Relaxed structures: LaRhSi3

The amount of Pd in LaRhSi3 was varied, by putting it in place of one Rh atom in cells of 45 and 25 atoms. In each cell the atoms and the lattice relaxed.

Pd substituting for Rh in LaRhSi3 (I4mm), 11.1% Pd, relaxed in PBEsol:
{"group": "I4mm", "cell": {"a": 12.744, "c": 9.778}, "sites": [["La", "2a", 0, 0, 0.6665], ["La", "8c", 0.1667, 0.1667, 0.1668], ["La", "8d", 0, 0.3339, 0.6659], ["Pd", "2a", 0, 0, 0.0131], ["Rh", "8c", 0.1667, 0.1667, 0.5126], ["Rh", "8d", 0, 0.3337, 0.0129], ["Si", "2a", 0, 0, 0.2607], ["Si", "4b", 0, 0.5, 0.4048], ["Si", "8c", 0.167, 0.167, 0.755], ["Si", "8d", 0, 0.1673, 0.4052], ["Si", "8d", 0, 0.1697, 0.9023], ["Si", "8d", 0, 0.3336, 0.2552], ["Si", "16e", 0.1664, 0.3334, 0.4045]]}

Pd substituting for Rh in LaRhSi3 (I4mm), 20% Pd, relaxed in PBEsol:
{"group": "I4", "cell": {"a": 9.523, "c": 9.739}, "sites": [["La", "2a", 0, 0, 0.4003], ["La", "8c", 0.0993, 0.2999, 0.9012], ["Pd", "2a", 0, 0, 0.0538], ["Rh", "8c", 0.0995, 0.2997, 0.5536], ["Si", "2a", 0, 0, 0.8054], ["Si", "4b", 0, 0.5, 0.162], ["Si", "8c", 0.0994, 0.3003, 0.3105], ["Si", "8c", 0.1002, 0.7998, 0.6618], ["Si", "8c", 0.1025, 0.7966, 0.1645]]}

Pd substituting for Rh in LaRhSi3 (I4mm), 20% Pd, relaxed in r2SCAN:
{"group": "I4", "cell": {"a": 9.595, "c": 9.82}, "sites": [["La", "2a", 0, 0, 0.4001], ["La", "8c", 0.0992, 0.2997, 0.9011], ["Pd", "2a", 0, 0, 0.0548], ["Rh", "8c", 0.0993, 0.2997, 0.5541], ["Si", "2a", 0, 0, 0.8043], ["Si", "4b", 0, 0.5, 0.162], ["Si", "8c", 0.0992, 0.3004, 0.3103], ["Si", "8c", 0.1003, 0.8, 0.6616], ["Si", "8c", 0.103, 0.796, 0.1646]]}
